Relaxed structures: Au2SiTe3

In Au2SiTe3, every Si atom was replaced by Ge or Sn. Each began in the structure of Au2SiTe3, and the atoms and the lattice relaxed within its symmetry.

Au2SiTe3 (Cmc21), relaxed in r2SCAN+D3(BJ) (our DFT code):
{"group": "Cmc2_1", "cell": {"a": 12.301, "b": 8.533, "c": 6.879}, "sites": [["Au", "8b", 0.1298, 0.0102, 0.5127], ["Si", "4a", 0, 0.3658, 0.1617], ["Te", "4a", 0, 0.3574, 0.7885], ["Te", "8b", 0.1712, 0.22, 0.2496]]}

Au2SiTe3 (Cmc21), relaxed in r2SCAN+rVV10 (our DFT code):
{"group": "Cmc2_1", "cell": {"a": 12.245, "b": 8.532, "c": 6.876}, "sites": [["Au", "8b", 0.1287, 0.0102, 0.5131], ["Si", "4a", 0, 0.3663, 0.1609], ["Te", "4a", 0, 0.3561, 0.7872], ["Te", "8b", 0.1718, 0.22, 0.2502]]}

Au2SiTe3 (Cmc21), relaxed in HSE06+D3(BJ) (our DFT code):
{"group": "Cmc2_1", "cell": {"a": 11.81, "b": 8.23, "c": 6.858}, "sites": [["Au", "8b", 0.1345, 0.0172, 0.5212], ["Si", "4a", 0, 0.3701, 0.1523], ["Te", "4a", 0, 0.3454, 0.7815], ["Te", "8b", 0.1771, 0.2271, 0.2493]]}

Au2SiTe3 (Cmc21), relaxed in vdW-DF-cx (SIESTA):
{"group": "Cmc2_1", "cell": {"a": 11.961, "b": 8.324, "c": 6.882}, "sites": [["Au", "8b", 0.1267, 0.0114, 0.5208], ["Si", "4a", 0, 0.3737, 0.1488], ["Te", "4a", 0, 0.3349, 0.7726], ["Te", "8b", 0.1796, 0.2335, 0.2559]]}

Au2GeTe3 (Cmc21), relaxed in rVV10 (our DFT code) (doubtful: the cells may differ in a second way, such as a distortion that only some of them made, so their differences needn't come from the stated change):
{"group": "Cmc2_1", "cell": {"a": 13.426, "b": 7.746, "c": 7.408}, "sites": [["Au", "8b", 0.1673, 0.1679, 0.4085], ["Ge", "4a", 0, 0.3381, 0.8856], ["Te", "4a", 0, 0.3269, 0.2616], ["Te", "8b", 0.1643, 0.1693, 0.7805]]}

Au2GeTe3 (Cmc21), relaxed in HSE06+D3(BJ) (our DFT code) (doubtful: the cells may differ in a second way, such as a distortion that only some of them made, so their differences needn't come from the stated change):
{"group": "Cmc2_1", "cell": {"a": 12.937, "b": 7.475, "c": 7.157}, "sites": [["Au", "8b", 0.1616, 0.1663, 0.5887], ["Ge", "4a", 0, 0.3348, 0.1184], ["Te", "4a", 0, 0.3361, 0.7453], ["Te", "8b", 0.165, 0.1726, 0.2169]]}

Au2GeTe3 (Cmc21), relaxed in vdW-DF-cx (SIESTA) (doubtful: the cells may differ in a second way, such as a distortion that only some of them made, so their differences needn't come from the stated change):
{"group": "Cmc2_1", "cell": {"a": 13.332, "b": 7.692, "c": 7.342}, "sites": [["Au", "8b", 0.1656, 0.1702, 0.4088], ["Ge", "4a", 0, 0.335, 0.8842], ["Te", "4a", 0, 0.3299, 0.2602], ["Te", "8b", 0.165, 0.1672, 0.7816]]}

Au2SnTe3 (Cmc21), relaxed in r2SCAN+D3(BJ) (our DFT code) (doubtful: the cells may differ in a second way, such as a distortion that only some of them made, so their differences needn't come from the stated change):
{"group": "Cmc2_1", "cell": {"a": 13.401, "b": 7.746, "c": 7.406}, "sites": [["Au", "8b", 0.1682, 0.1649, 0.59], ["Sn", "4a", 0, 0.3314, 0.1154], ["Te", "4a", 0, 0.3168, 0.7282], ["Te", "8b", 0.1719, 0.1625, 0.2256]]}

Au2SnTe3 (Cmc21), relaxed in rVV10 (our DFT code) (doubtful: the cells may differ in a second way, such as a distortion that only some of them made, so their differences needn't come from the stated change):
{"group": "Cmc2_1", "cell": {"a": 13.738, "b": 7.919, "c": 7.557}, "sites": [["Au", "8b", 0.171, 0.1657, 0.408], ["Sn", "4a", 0, 0.334, 0.8864], ["Te", "4a", 0, 0.3114, 0.2756], ["Te", "8b", 0.1717, 0.1609, 0.7736]]}

Au2SnTe3 (Cmc21), relaxed in r2SCAN+rVV10 (our DFT code) (doubtful: the cells may differ in a second way, such as a distortion that only some of them made, so their differences needn't come from the stated change):
{"group": "Cmc2_1", "cell": {"a": 13.406, "b": 7.745, "c": 7.397}, "sites": [["Au", "8b", 0.1682, 0.1648, 0.5902], ["Sn", "4a", 0, 0.3315, 0.1157], ["Te", "4a", 0, 0.3162, 0.7278], ["Te", "8b", 0.1721, 0.1626, 0.2255]]}

Au2SnTe3 (Cmc21), relaxed in SCAN+rVV10 (VASP) (doubtful: the cells may differ in a second way, such as a distortion that only some of them made, so their differences needn't come from the stated change):
{"group": "Cmc2_1", "cell": {"a": 13.312, "b": 7.679, "c": 7.293}, "sites": [["Au", "8b", 0.1699, 0.163, 0.4063], ["Sn", "4a", 0, 0.3312, 0.8874], ["Te", "4a", 0, 0.3061, 0.2834], ["Te", "8b", 0.1758, 0.1591, 0.7709]]}

Au2SnTe3 (Cmc21), relaxed in HSE06+D3(BJ) (our DFT code) (doubtful: the cells may differ in a second way, such as a distortion that only some of them made, so their differences needn't come from the stated change):
{"group": "Cmc2_1", "cell": {"a": 13.23, "b": 7.634, "c": 7.333}, "sites": [["Au", "8b", 0.1647, 0.1651, 0.4119], ["Sn", "4a", 0, 0.3271, 0.8827], ["Te", "4a", 0, 0.3238, 0.2681], ["Te", "8b", 0.1727, 0.163, 0.7753]]}

Au2SnTe3 (Cmc21), relaxed in vdW-DF-cx (SIESTA) (doubtful: the cells may differ in a second way, such as a distortion that only some of them made, so their differences needn't come from the stated change):
{"group": "Cmc2_1", "cell": {"a": 13.568, "b": 7.849, "c": 7.489}, "sites": [["Au", "8b", 0.1755, 0.1959, 0.5879], ["Sn", "4a", 0, 0.3245, 0.117], ["Te", "4a", 0, 0.3215, 0.7266], ["Te", "8b", 0.1679, 0.1383, 0.2276]]}

Au2GeTe3 (Cmc21), held on the lattice of Au2SiTe3, relaxed in r2SCAN+D3(BJ) (our DFT code):
{"group": "Cmc2_1", "cell": {"a": 12.301, "b": 8.528, "c": 6.891}, "sites": [["Au", "8b", 0.1342, 0.0106, 0.5167], ["Ge", "4a", 0, 0.3681, 0.1574], ["Te", "4a", 0, 0.3443, 0.7773], ["Te", "8b", 0.1755, 0.2191, 0.2534]]}

Au2GeTe3 (Cmc21), held on the lattice of Au2SiTe3, relaxed in rVV10 (our DFT code):
{"group": "Cmc2_1", "cell": {"a": 12.162, "b": 8.554, "c": 7.118}, "sites": [["Au", "8b", 0.1381, 0.0136, 0.5192], ["Ge", "4a", 0, 0.3709, 0.154], ["Te", "4a", 0, 0.3355, 0.7766], ["Te", "8b", 0.1822, 0.2202, 0.2529]]}

Au2GeTe3 (Cmc21), held on the lattice of Au2SiTe3, relaxed in HSE06+D3(BJ) (our DFT code):
{"group": "Cmc2_1", "cell": {"a": 11.827, "b": 8.216, "c": 6.867}, "sites": [["Au", "8b", 0.1373, 0.0182, 0.5259], ["Ge", "4a", 0, 0.3728, 0.1469], ["Te", "4a", 0, 0.3315, 0.77], ["Te", "8b", 0.1809, 0.2262, 0.253]]}

Au2GeTe3 (Cmc21), held on the lattice of Au2SiTe3, relaxed in vdW-DF-cx (SIESTA):
{"group": "Cmc2_1", "cell": {"a": 11.967, "b": 8.315, "c": 6.892}, "sites": [["Au", "8b", 0.1284, 0.0107, 0.5252], ["Ge", "4a", 0, 0.3788, 0.1419], ["Te", "4a", 0, 0.3153, 0.7601], ["Te", "8b", 0.1843, 0.2326, 0.2612]]}
